Relaxed structures: Cs5HBr4

Films of Cs5HBr4 were cut with (001), (100) or (110) faces. Each has the bulk's composition, and bare surfaces. Indices refer to the conventional cell of the ordered crystal (I4/mmm). On the cubic axes of the simpler crystal in which H and Br aren't told apart, (001) is of the type {100}, (100) is of the type {110} and (110) is of the type {100}. The in-plane lattice was held at the bulk's, and all atoms relaxed.

Cs5HBr4 (I4/mmm), relaxed in PBEsol:
{"group": "I4/mmm", "cell": {"a": 5.032, "c": 35.205}, "sites": [["Br", "4e", 0, 0, 0.0986], ["Br", "4e", 0, 0, 0.3026], ["Cs", "2a", 0, 0, 0], ["Cs", "4e", 0, 0, 0.1999], ["Cs", "4e", 0, 0, 0.4064], ["H", "2b", 0, 0, 0.5]]}

Cs5HBr4 (I4/mmm), relaxed in r2SCAN:
{"group": "I4/mmm", "cell": {"a": 5.118, "c": 35.82}, "sites": [["Br", "4e", 0, 0, 0.0987], ["Br", "4e", 0, 0, 0.3026], ["Cs", "2a", 0, 0, 0], ["Cs", "4e", 0, 0, 0.1999], ["Cs", "4e", 0, 0, 0.4062], ["H", "2b", 0, 0, 0.5]]}

The (001) surface of Cs5HBr4 (I4/mmm), 17.6 Å film, relaxed in HSE06:
10
Lattice="5.1397 0 0 0 5.1397 0 0 0 27.0736" pbc="T T F"
Cs 2.57 2.57 6.399
Br 0 0 6.462
Br 2.57 2.57 10.003
Cs 0 0 10.168
H 0 0 13.537
Cs 2.57 2.57 13.537
Cs 0 0 16.906
Br 2.57 2.57 17.07
Br 0 0 20.612
Cs 2.57 2.57 20.674

The (001) surface of Cs5HBr4 (I4/mmm), 17.6 Å film, relaxed in PBEsol:
10
Lattice="5.0316 0 0 0 5.0316 0 0 0 27.0736" pbc="T T F"
Cs 2.516 2.516 6.537
Br 0 0 6.621
Br 2.516 2.516 10.059
Cs 0 0 10.241
H 0 0 13.537
Cs 2.516 2.516 13.537
Cs 0 0 16.833
Br 2.516 2.516 17.014
Br 0 0 20.452
Cs 2.516 2.516 20.536

The (001) surface of Cs5HBr4 (I4/mmm), 17.6 Å film, relaxed in r2SCAN:
10
Lattice="5.118 0 0 0 5.118 0 0 0 27.0736" pbc="T T F"
Cs 2.559 2.559 6.408
Br 0 0 6.5
Br 2.559 2.559 9.995
Cs 0 0 10.177
H 0 0 13.537
Cs 2.559 2.559 13.537
Cs 0 0 16.896
Br 2.559 2.559 17.079
Br 0 0 20.573
Cs 2.559 2.559 20.666

The (100) surface of Cs5HBr4 (I4/mmm), 10.1 Å film, relaxed in HSE06:
40
Lattice="35.9638 0 0 0 5.1397 0 0 0 20.5466" pbc="T T F"
Br 14.339 2.57 6.319
Br 21.625 2.57 6.319
Cs 10.705 2.57 6.421
Cs 25.259 2.57 6.421
Br 6.988 2.57 6.525
Br 28.976 2.57 6.525
Cs 17.982 2.57 6.654
Cs 3.314 2.57 6.752
Cs 32.649 2.57 6.752
H 0 2.57 7.294
H 17.982 0 8.511
Cs 14.556 0 8.701
Cs 21.408 0 8.701
Br 10.82 0 8.835
Br 25.143 0 8.835
Cs 7.159 0 8.975
Cs 28.805 0 8.975
Br 3.538 0 9.123
Br 32.426 0 9.123
Cs 0 0 9.157
Br 14.444 2.57 11.423
Cs 17.982 2.57 11.389
Br 21.52 2.57 11.423
Cs 10.823 2.57 11.572
Cs 25.141 2.57 11.572
Br 7.162 2.57 11.712
Br 28.802 2.57 11.712
Cs 3.426 2.57 11.845
Cs 32.538 2.57 11.845
H 0 2.57 12.036
H 17.982 0 13.253
Cs 14.667 0 13.795
Cs 21.296 0 13.795
Cs 0 0 13.892
Br 10.994 0 14.022
Br 24.969 0 14.022
Cs 7.277 0 14.125
Cs 28.687 0 14.125
Br 3.643 0 14.227
Br 32.321 0 14.227

The (100) surface of Cs5HBr4 (I4/mmm), 10.1 Å film, relaxed in PBEsol:
40
Lattice="35.2057 0 0 0 5.0316 0 0 0 20.5466" pbc="T T F"
Br 14.04 2.516 6.395
Br 21.165 2.516 6.395
Cs 10.48 2.516 6.486
Cs 24.726 2.516 6.486
Br 6.845 2.516 6.607
Br 28.36 2.516 6.607
Cs 17.603 2.516 6.732
Cs 3.246 2.516 6.815
Cs 31.96 2.516 6.815
H 0 2.516 7.38
H 17.603 0 8.574
Cs 14.261 0 8.749
Cs 20.945 0 8.749
Br 10.612 0 8.865
Br 24.594 0 8.865
Cs 7.023 0 9.017
Cs 28.183 0 9.017
Cs 0 0 9.229
Br 3.48 0 9.152
Br 31.726 0 9.152
Cs 17.603 2.516 11.317
Br 14.123 2.516 11.395
Br 21.083 2.516 11.395
Cs 10.58 2.516 11.53
Cs 24.626 2.516 11.53
Br 6.991 2.516 11.682
Br 28.215 2.516 11.682
Cs 3.342 2.516 11.797
Cs 31.864 2.516 11.797
H 0 2.516 11.972
H 17.603 0 13.166
Cs 14.357 0 13.732
Cs 20.848 0 13.732
Cs 0 0 13.814
Br 10.757 0 13.94
Br 24.448 0 13.94
Cs 7.123 0 14.06
Cs 28.083 0 14.06
Br 3.562 0 14.152
Br 31.643 0 14.152

The (100) surface of Cs5HBr4 (I4/mmm), 10.1 Å film, relaxed in r2SCAN:
40
Lattice="35.8177 0 0 0 5.118 0 0 0 20.5466" pbc="T T F"
Br 14.284 2.559 6.334
Br 21.534 2.559 6.334
Cs 10.658 2.559 6.406
Cs 25.159 2.559 6.406
Br 6.966 2.559 6.545
Br 28.852 2.559 6.545
Cs 3.297 2.559 6.746
Cs 17.909 2.559 6.673
Cs 32.521 2.559 6.746
H 0 2.559 7.321
H 17.909 0 8.577
Cs 14.496 0 8.739
Cs 21.321 0 8.739
Br 10.793 0 8.842
Br 25.024 0 8.842
Cs 7.145 0 9.007
Cs 28.672 0 9.007
Br 3.543 0 9.136
Br 32.275 0 9.136
Cs 0 0 9.249
Cs 17.909 2.559 11.297
Br 14.366 2.559 11.411
Br 21.452 2.559 11.411
Cs 10.763 2.559 11.54
Cs 25.054 2.559 11.54
Br 7.115 2.559 11.705
Br 28.702 2.559 11.705
Cs 3.413 2.559 11.807
Cs 32.405 2.559 11.807
H 0 2.559 11.97
H 17.909 0 13.226
Cs 14.612 0 13.801
Cs 21.206 0 13.801
Cs 0 0 13.874
Br 10.943 0 14.001
Br 24.874 0 14.001
Cs 7.25 0 14.14
Cs 28.567 0 14.14
Br 3.625 0 14.212
Br 32.193 0 14.212

The (110) surface of Cs5HBr4 (I4/mmm), 10.7 Å film, relaxed in HSE06:
30
Lattice="7.2687 0 0 -3.6343 17.9819 0 0 0 20.115" pbc="T T F"
Cs 0 3.309 6.434
Br 3.634 3.517 6.421
Br 0 7.097 6.401
Cs 3.634 7.182 6.413
Cs 0 10.8 6.413
Br 3.634 10.885 6.401
Br 0 14.465 6.421
Cs 3.634 14.673 6.434
H 0 0 6.924
Cs 3.634 0 6.958
Cs 0 0 10.058
H 3.634 0 10.058
Cs 3.634 3.487 10.058
Br 0 3.56 10.058
Br 3.634 7.143 10.058
Cs 0 7.177 10.058
Br 0 10.839 10.058
Cs 3.634 10.805 10.058
Br 3.634 14.422 10.058
Cs 0 14.495 10.058
H 0 0 13.191
Cs 3.634 0 13.157
Cs 0 3.309 13.681
Br 3.634 3.517 13.694
Br 0 7.097 13.714
Cs 3.634 7.182 13.702
Cs 0 10.8 13.702
Br 3.634 10.885 13.714
Br 0 14.465 13.694
Cs 3.634 14.673 13.681

The (110) surface of Cs5HBr4 (I4/mmm), 10.7 Å film, relaxed in PBEsol:
30
Lattice="7.1158 0 0 -3.5579 17.6029 0 0 0 20.115" pbc="T T F"
Cs 0 3.245 6.507
Br 3.558 3.458 6.495
Br 0 6.938 6.483
Cs 3.558 7.039 6.493
Cs 0 10.564 6.493
Br 3.558 10.665 6.483
Br 0 14.145 6.495
Cs 3.558 14.358 6.507
H 0 0 6.979
Cs 3.558 0 7.013
Cs 0 0 10.058
H 3.558 0 10.058
Cs 3.558 3.392 10.058
Br 0 3.491 10.058
Cs 0 7.033 10.058
Br 3.558 6.979 10.058
Br 0 10.624 10.058
Cs 3.558 10.57 10.058
Br 3.558 14.112 10.058
Cs 0 14.211 10.058
H 0 0 13.136
Cs 3.558 0 13.102
Cs 0 3.245 13.608
Br 3.558 3.458 13.62
Br 0 6.938 13.633
Cs 3.558 7.039 13.622
Cs 0 10.564 13.622
Br 3.558 10.665 13.633
Br 0 14.145 13.62
Cs 3.558 14.358 13.608

The (110) surface of Cs5HBr4 (I4/mmm), 10.7 Å film, relaxed in r2SCAN:
30
Lattice="7.2379 0 0 -3.6189 17.9089 0 0 0 20.115" pbc="T T F"
Cs 0 3.312 6.439
Br 3.619 3.524 6.438
Br 0 7.059 6.423
Cs 3.619 7.163 6.426
Cs 0 10.746 6.426
Br 3.619 10.85 6.423
Br 0 14.385 6.438
Cs 3.619 14.597 6.439
H 0 0 6.917
Cs 3.619 0 6.956
Cs 0 0 10.058
H 3.619 0 10.058
Cs 3.619 3.453 10.058
Br 0 3.554 10.058
Br 3.619 7.102 10.058
Cs 0 7.156 10.058
Br 0 10.806 10.058
Cs 3.619 10.753 10.058
Br 3.619 14.354 10.058
Cs 0 14.456 10.058
H 0 0 13.198
Cs 3.619 0 13.159
Cs 0 3.312 13.676
Br 3.619 3.524 13.677
Br 0 7.059 13.692
Cs 3.619 7.163 13.689
Cs 0 10.746 13.689
Br 3.619 10.85 13.692
Br 0 14.385 13.677
Cs 3.619 14.597 13.676
